Relaxed structures: Ta2W3Mo2

The outermost plane of Ta on both faces of a (10-11) film of Ta2W3Mo2 was replaced by Al, Ti or Nb. The film has 21 atoms in its cell. They relaxed, at the in-plane lattice that an earlier step gave it.

A (10-11) film of Ta2W3Mo2, about 11 Å thick (on the ordered crystal's own axes), relaxed in PBEsol:
21
Lattice="4.4871 0 0 -2.2435 6.5627 0 0 0 23.8702" pbc="T T F"
Ta 2.244 4.331 6.718
Mo 0 0.428 7.179
W 0 3.106 7.679
W 0 5.804 8.142
W 2.244 1.977 8.59
Mo 2.244 4.642 9.239
Ta 0 0.747 9.741
Ta 0 3.503 10.313
Mo 0 6.192 10.833
W 2.244 2.289 11.381
W 2.244 5.029 11.935
W 0 1.206 12.489
Mo 0 3.865 13.038
Ta 0 6.554 13.558
Ta 2.244 2.747 14.13
Mo 2.244 5.415 14.631
W 0 1.518 15.281
W 0 4.253 15.728
W 2.244 0.389 16.191
Mo 2.244 3.067 16.691
Ta 2.244 5.726 17.152

A (10-11) film of Ta2W3Mo2, about 11 Å thick (on the ordered crystal's own axes), relaxed in r2SCAN:
21
Lattice="4.4871 0 0 -2.2435 6.5627 0 0 0 23.8702" pbc="T T F"
Ta 2.244 4.323 6.664
Mo 0 0.427 7.11
W 0 3.097 7.639
W 0 5.804 8.102
W 2.244 1.974 8.561
Mo 2.244 4.638 9.205
Ta 0 0.743 9.71
Ta 0 3.502 10.293
Mo 0 6.192 10.823
W 2.244 2.287 11.379
W 2.244 5.029 11.935
W 0 1.208 12.491
Mo 0 3.866 13.047
Ta 0 6.555 13.577
Ta 2.244 2.752 14.161
Mo 2.244 5.419 14.666
W 0 1.521 15.309
W 0 4.253 15.768
W 2.244 0.397 16.231
Mo 2.244 3.068 16.76
Ta 2.244 5.735 17.206

A (10-11) film of Ta2W3Mo2, about 11 Å thick (on the ordered crystal's own axes), with Al for the outermost Ta, relaxed in PBEsol:
21
Lattice="4.4871 0 0 -2.2435 6.5627 0 0 0 23.4336" pbc="T T F"
Al 2.244 4.297 6.492
Mo 0 0.464 6.985
W 0 3.051 7.463
W 0 5.767 7.908
W 2.244 1.983 8.407
Mo 2.244 4.657 9.059
Ta 0 0.746 9.521
Ta 0 3.509 10.091
Mo 0 6.201 10.612
W 2.244 2.286 11.162
W 2.244 5.029 11.717
W 0 1.209 12.272
Mo 0 3.856 12.821
Ta 0 6.548 13.343
Ta 2.244 2.749 13.913
Mo 2.244 5.401 14.374
W 0 1.512 15.027
W 0 4.29 15.526
W 2.244 0.443 15.971
Mo 2.244 3.031 16.448
Al 2.244 5.76 16.941

A (10-11) film of Ta2W3Mo2, about 11 Å thick (on the ordered crystal's own axes), with Al for the outermost Ta, relaxed in r2SCAN:
21
Lattice="4.4871 0 0 -2.2435 6.5627 0 0 0 23.4336" pbc="T T F"
Al 2.244 4.289 6.456
Mo 0 0.455 6.926
W 0 3.046 7.412
W 0 5.759 7.865
W 2.244 1.981 8.368
Mo 2.244 4.651 9.029
Ta 0 0.738 9.488
Ta 0 3.507 10.066
Mo 0 6.202 10.603
W 2.244 2.28 11.158
W 2.244 5.029 11.717
W 0 1.215 12.276
Mo 0 3.855 12.831
Ta 0 6.55 13.367
Ta 2.244 2.756 13.946
Mo 2.244 5.407 14.404
W 0 1.513 15.066
W 0 4.298 15.569
W 2.244 0.449 16.021
Mo 2.244 3.04 16.507
Al 2.244 5.768 16.978

A (10-11) film of Ta2W3Mo2, about 11 Å thick (on the ordered crystal's own axes), with Ti for the outermost Ta, relaxed in PBEsol:
21
Lattice="4.4871 0 0 -2.2435 6.5627 0 0 0 23.4336" pbc="T T F"
Ti 2.244 4.355 6.503
Mo 0 0.443 6.98
W 0 3.098 7.478
W 0 5.807 7.942
W 2.244 1.995 8.397
Mo 2.244 4.646 9.011
Ta 0 0.747 9.525
Ta 0 3.51 10.095
Mo 0 6.197 10.619
W 2.244 2.291 11.163
W 2.244 5.029 11.717
W 0 1.204 12.271
Mo 0 3.861 12.814
Ta 0 6.548 13.339
Ta 2.244 2.748 13.909
Mo 2.244 5.412 14.422
W 0 1.5 15.037
W 0 4.25 15.492
W 2.244 0.396 15.956
Mo 2.244 3.052 16.453
Ti 2.244 5.702 16.93

A (10-11) film of Ta2W3Mo2, about 11 Å thick (on the ordered crystal's own axes), with Ti for the outermost Ta, relaxed in r2SCAN:
21
Lattice="4.4871 0 0 -2.2435 6.5627 0 0 0 23.4336" pbc="T T F"
Ti 2.244 4.352 6.445
Mo 0 0.446 6.916
W 0 3.089 7.437
W 0 5.806 7.902
W 2.244 1.993 8.367
Mo 2.244 4.642 8.981
Ta 0 0.741 9.494
Ta 0 3.509 10.075
Mo 0 6.197 10.61
W 2.244 2.287 11.161
W 2.244 5.029 11.717
W 0 1.208 12.273
Mo 0 3.861 12.823
Ta 0 6.549 13.358
Ta 2.244 2.754 13.94
Mo 2.244 5.416 14.452
W 0 1.502 15.066
W 0 4.252 15.532
W 2.244 0.406 15.996
Mo 2.244 3.049 16.518
Ti 2.244 5.705 16.989

A (10-11) film of Ta2W3Mo2, about 11 Å thick (on the ordered crystal's own axes), with Nb for the outermost Ta, relaxed in PBEsol:
21
Lattice="4.4871 0 0 -2.2435 6.5627 0 0 0 23.4336" pbc="T T F"
Nb 2.244 4.333 6.481
Mo 0 0.418 6.973
W 0 3.112 7.463
W 0 5.813 7.939
W 2.244 1.977 8.382
Mo 2.244 4.637 9.005
Ta 0 0.748 9.526
Ta 0 3.506 10.091
Mo 0 6.19 10.618
W 2.244 2.29 11.16
W 2.244 5.029 11.717
W 0 1.205 12.273
Mo 0 3.868 12.816
Ta 0 6.551 13.343
Ta 2.244 2.747 13.908
Mo 2.244 5.42 14.429
W 0 1.517 15.051
W 0 4.244 15.494
W 2.244 0.383 15.971
Mo 2.244 3.076 16.461
Nb 2.244 5.725 16.953

A (10-11) film of Ta2W3Mo2, about 11 Å thick (on the ordered crystal's own axes), with Nb for the outermost Ta, relaxed in r2SCAN:
21
Lattice="4.4871 0 0 -2.2435 6.5627 0 0 0 23.4336" pbc="T T F"
Nb 2.244 4.325 6.42
Mo 0 0.42 6.904
W 0 3.102 7.424
W 0 5.813 7.901
W 2.244 1.973 8.354
Mo 2.244 4.633 8.971
Ta 0 0.743 9.495
Ta 0 3.505 10.072
Mo 0 6.189 10.608
W 2.244 2.287 11.159
W 2.244 5.029 11.717
W 0 1.207 12.275
Mo 0 3.868 12.825
Ta 0 6.553 13.362
Ta 2.244 2.752 13.938
Mo 2.244 5.424 14.463
W 0 1.521 15.08
W 0 4.244 15.532
W 2.244 0.392 16.01
Mo 2.244 3.075 16.53
Nb 2.244 5.733 17.014
